Relaxed structures: WV3O8

In WV3O8, a fraction x of the V atoms was replaced by Nb. Every composition used one cell of 12 atoms with 3 of these sites, and the atoms and the lattice relaxed.

WNb2VO8 (Pmmm), spin-polarized, relaxed in PBE (VASP):
{"group": "Pmmm", "cell": {"a": 2.905, "b": 6.862, "c": 6.912}, "sites": [["Nb", "1a", 0, 0, 0], ["Nb", "1g", 0, 0.5, 0.5], ["O", "2m", 0, 0.2936, 0], ["O", "2n", 0, 0.2038, 0.5], ["O", "2s", 0.5, 0, 0.2031], ["O", "2t", 0.5, 0.5, 0.2821], ["V", "1d", 0.5, 0, 0.5], ["W", "1f", 0.5, 0.5, 0]]}
